Relaxed structures: HfZrTiSe6

A uniaxial stress strained HfZrTiSe6 along [100]. Positive strain is tensile. Indices refer to the conventional cell of the ordered crystal (Cm). The atoms and the rest of the lattice relaxed, so that the only stress is the imposed one.

HfZrTiSe6 (Cm), relaxed in HSE06+D3 (VASP):
{"group": "Cm", "cell": {"a": 19.127, "b": 3.692, "c": 6.248, "beta": 90.0}, "sites": [["Hf", "2a", 0.4981, 0.5, 0.9986], ["Se", "2a", 0.0545, 0.5, 0.7476], ["Se", "2a", 0.11, 0, 0.2534], ["Se", "2a", 0.2273, 0, 0.7518], ["Se", "2a", 0.283, 0.5, 0.2416], ["Se", "2a", 0.3846, 0.5, 0.7596], ["Se", "2a", 0.4405, 0, 0.2459], ["Ti", "2a", 0.3336, 0, 0.0001], ["Zr", "2a", 0.1684, 0.5, 0.0014]]}

HfZrTiSe6 (Cm), relaxed in rev-vdW-DF2 (VASP):
{"group": "Cm", "cell": {"a": 19.116, "b": 3.68, "c": 6.085, "beta": 90.08}, "sites": [["Hf", "2a", 0.4981, 0.5, 0.0001], ["Se", "2a", 0.0543, 0.5, 0.7371], ["Se", "2a", 0.1103, 0, 0.2644], ["Se", "2a", 0.2271, 0, 0.7385], ["Se", "2a", 0.2826, 0.5, 0.2529], ["Se", "2a", 0.385, 0.5, 0.7483], ["Se", "2a", 0.4406, 0, 0.2588], ["Ti", "2a", 0.3334, 0, 0.9996], ["Zr", "2a", 0.1686, 0.5, 0.0003]]}

HfZrTiSe6 (Cm), relaxed in r2SCAN+D3(BJ) (VASP):
{"group": "Cm", "cell": {"a": 19.198, "b": 3.698, "c": 6.127, "beta": 90.06}, "sites": [["Hf", "2a", 0.0018, 0, 0.0004], ["Se", "2a", 0.0593, 0.5, 0.7482], ["Se", "2a", 0.1149, 0, 0.2456], ["Se", "2a", 0.2174, 0, 0.753], ["Se", "2a", 0.2729, 0.5, 0.2548], ["Se", "2a", 0.39, 0.5, 0.742], ["Se", "2a", 0.446, 0, 0.2565], ["Ti", "2a", 0.1663, 0.5, 0.0001], ["Zr", "2a", 0.3314, 0, 0.9995]]}

HfZrTiSe6 (Cm), -1% uniaxial strain along [100], relaxed in HSE06+D3 (VASP):
{"group": "Cm", "cell": {"a": 18.935, "b": 3.7, "c": 6.258, "beta": 90.25}, "sites": [["Hf", "2a", 0.0019, 0, 0.9985], ["Se", "2a", 0.0596, 0.5, 0.2463], ["Se", "2a", 0.1153, 0, 0.759], ["Se", "2a", 0.2171, 0, 0.2421], ["Se", "2a", 0.2727, 0.5, 0.7515], ["Se", "2a", 0.39, 0.5, 0.2541], ["Se", "2a", 0.4454, 0, 0.747], ["Ti", "2a", 0.1665, 0.5, 0.0001], ["Zr", "2a", 0.3316, 0, 0.0015]]}

HfZrTiSe6 (Cm), -1% uniaxial strain along [100], relaxed in rev-vdW-DF2 (VASP):
{"group": "Cm", "cell": {"a": 18.925, "b": 3.688, "c": 6.101, "beta": 90.14}, "sites": [["Hf", "2a", 0.0019, 0, 0.0002], ["Se", "2a", 0.0593, 0.5, 0.2592], ["Se", "2a", 0.115, 0, 0.7479], ["Se", "2a", 0.2174, 0, 0.2533], ["Se", "2a", 0.273, 0.5, 0.7381], ["Se", "2a", 0.3896, 0.5, 0.265], ["Se", "2a", 0.4457, 0, 0.7366], ["Ti", "2a", 0.1666, 0.5, 0.9996], ["Zr", "2a", 0.3314, 0, 0.0002]]}

HfZrTiSe6 (Cm), -1% uniaxial strain along [100], relaxed in r2SCAN+D3(BJ) (VASP):
{"group": "Cm", "cell": {"a": 19.009, "b": 3.706, "c": 6.139, "beta": 90.15}, "sites": [["Hf", "2a", 0.0019, 0, 0.9996], ["Se", "2a", 0.0592, 0.5, 0.2522], ["Se", "2a", 0.1149, 0, 0.7539], ["Se", "2a", 0.2174, 0, 0.2475], ["Se", "2a", 0.2729, 0.5, 0.7448], ["Se", "2a", 0.3899, 0.5, 0.2587], ["Se", "2a", 0.4459, 0, 0.7429], ["Ti", "2a", 0.1664, 0.5, 0.9999], ["Zr", "2a", 0.3315, 0, 0.0005]]}

HfZrTiSe6 (Cm), +1% uniaxial strain along [100], relaxed in HSE06+D3 (VASP):
{"group": "Cm", "cell": {"a": 19.318, "b": 3.686, "c": 6.238, "beta": 90.17}, "sites": [["Hf", "2a", 0.0019, 0, 0.0015], ["Se", "2a", 0.0596, 0.5, 0.7547], ["Se", "2a", 0.1153, 0, 0.2398], ["Se", "2a", 0.2171, 0, 0.7591], ["Se", "2a", 0.2726, 0.5, 0.2474], ["Se", "2a", 0.39, 0.5, 0.7475], ["Se", "2a", 0.4455, 0, 0.2516], ["Ti", "2a", 0.1664, 0.5, 0.9998], ["Zr", "2a", 0.3316, 0, 0.9986]]}

HfZrTiSe6 (Cm), +1% uniaxial strain along [100], relaxed in rev-vdW-DF2 (VASP):
{"group": "Cm", "cell": {"a": 19.307, "b": 3.673, "c": 6.07, "beta": 90.28}, "sites": [["Hf", "2a", 0.002, 0, 0.9999], ["Se", "2a", 0.0594, 0.5, 0.7416], ["Se", "2a", 0.1149, 0, 0.2513], ["Se", "2a", 0.2175, 0, 0.7476], ["Se", "2a", 0.2728, 0.5, 0.261], ["Se", "2a", 0.3898, 0.5, 0.7362], ["Se", "2a", 0.4456, 0, 0.2623], ["Ti", "2a", 0.1666, 0.5, 0.0004], ["Zr", "2a", 0.3314, 0, 0.9996]]}

HfZrTiSe6 (Cm), +1% uniaxial strain along [100], relaxed in r2SCAN+D3(BJ) (VASP):
{"group": "Cm", "cell": {"a": 19.393, "b": 3.691, "c": 6.114, "beta": 90.24}, "sites": [["Hf", "2a", 0.0018, 0, 0.0004], ["Se", "2a", 0.0593, 0.5, 0.7487], ["Se", "2a", 0.1149, 0, 0.245], ["Se", "2a", 0.2174, 0, 0.7536], ["Se", "2a", 0.2728, 0.5, 0.2542], ["Se", "2a", 0.39, 0.5, 0.7427], ["Se", "2a", 0.4459, 0, 0.256], ["Ti", "2a", 0.1663, 0.5, 0], ["Zr", "2a", 0.3315, 0, 0.9995]]}

HfZrTiSe6 (Cm), +2% uniaxial strain along [100], relaxed in HSE06+D3 (VASP):
{"group": "Cm", "cell": {"a": 19.509, "b": 3.68, "c": 6.226, "beta": 90.31}, "sites": [["Hf", "2a", 0.0019, 0, 0.0015], ["Se", "2a", 0.0596, 0.5, 0.7552], ["Se", "2a", 0.1153, 0, 0.2392], ["Se", "2a", 0.2171, 0, 0.7597], ["Se", "2a", 0.2725, 0.5, 0.2468], ["Se", "2a", 0.3901, 0.5, 0.7483], ["Se", "2a", 0.4455, 0, 0.251], ["Ti", "2a", 0.1664, 0.5, 0.9998], ["Zr", "2a", 0.3316, 0, 0.9986]]}

HfZrTiSe6 (Cm), +2% uniaxial strain along [100], relaxed in rev-vdW-DF2 (VASP):
{"group": "Cm", "cell": {"a": 19.498, "b": 3.667, "c": 6.057, "beta": 90.45}, "sites": [["Hf", "2a", 0.002, 0, 0], ["Se", "2a", 0.0594, 0.5, 0.7421], ["Se", "2a", 0.1148, 0, 0.2508], ["Se", "2a", 0.2175, 0, 0.7481], ["Se", "2a", 0.2727, 0.5, 0.2605], ["Se", "2a", 0.3898, 0.5, 0.7368], ["Se", "2a", 0.4456, 0, 0.2617], ["Ti", "2a", "1/6", 0.5, 0.0004], ["Zr", "2a", 0.3314, 0, 0.9995]]}

HfZrTiSe6 (Cm), +2% uniaxial strain along [100], relaxed in r2SCAN+D3(BJ) (VASP):
{"group": "Cm", "cell": {"a": 19.585, "b": 3.685, "c": 6.101, "beta": 90.39}, "sites": [["Hf", "2a", 0.0019, 0, 0.0004], ["Se", "2a", 0.0593, 0.5, 0.7492], ["Se", "2a", 0.1148, 0, 0.2444], ["Se", "2a", 0.2175, 0, 0.7542], ["Se", "2a", 0.2727, 0.5, 0.2536], ["Se", "2a", 0.3901, 0.5, 0.7434], ["Se", "2a", 0.4459, 0, 0.2553], ["Ti", "2a", 0.1664, 0.5, 0], ["Zr", "2a", 0.3316, 0, 0.9995]]}

HfZrTiSe6 (Cm), +2% uniaxial strain along [100], other dimensions held, relaxed in HSE06+D3 (VASP):
{"group": "Cm", "cell": {"a": 19.509, "b": 3.692, "c": 6.249, "beta": 90.01}, "sites": [["Hf", "2a", 0.0019, 0, 0.9984], ["Se", "2a", 0.06, 0.5, 0.2435], ["Se", "2a", 0.1149, 0, 0.7619], ["Se", "2a", 0.2174, 0, 0.2392], ["Se", "2a", 0.2722, 0.5, 0.7545], ["Se", "2a", 0.3905, 0.5, 0.2505], ["Se", "2a", 0.4451, 0, 0.7503], ["Ti", "2a", 0.1664, 0.5, 0.0002], ["Zr", "2a", 0.3316, 0, 0.0015]]}

HfZrTiSe6 (Cm), +2% uniaxial strain along [100], other dimensions held, relaxed in rev-vdW-DF2 (VASP):
{"group": "Cm", "cell": {"a": 19.498, "b": 3.68, "c": 6.085, "beta": 90.08}, "sites": [["Hf", "2a", 0.0021, 0, 0.0002], ["Se", "2a", 0.0598, 0.5, 0.7437], ["Se", "2a", 0.1145, 0, 0.2494], ["Se", "2a", 0.2178, 0, 0.7495], ["Se", "2a", 0.2723, 0.5, 0.2588], ["Se", "2a", 0.3902, 0.5, 0.7383], ["Se", "2a", 0.4452, 0, 0.2603], ["Ti", "2a", 0.1667, 0.5, 0.0004], ["Zr", "2a", 0.3315, 0, 0.9994]]}

HfZrTiSe6 (Cm), +2% uniaxial strain along [100], other dimensions held, relaxed in r2SCAN+D3(BJ) (VASP):
{"group": "Cm", "cell": {"a": 19.585, "b": 3.698, "c": 6.126, "beta": 90.06}, "sites": [["Hf", "2a", 0.4981, 0.5, 0.9994], ["Se", "2a", 0.0545, 0.5, 0.7459], ["Se", "2a", 0.1095, 0, 0.2553], ["Se", "2a", 0.2276, 0, 0.7478], ["Se", "2a", 0.2822, 0.5, 0.2446], ["Se", "2a", 0.3855, 0.5, 0.7567], ["Se", "2a", 0.4404, 0, 0.2494], ["Ti", "2a", 0.3337, 0, 0], ["Zr", "2a", 0.1685, 0.5, 0.0007]]}
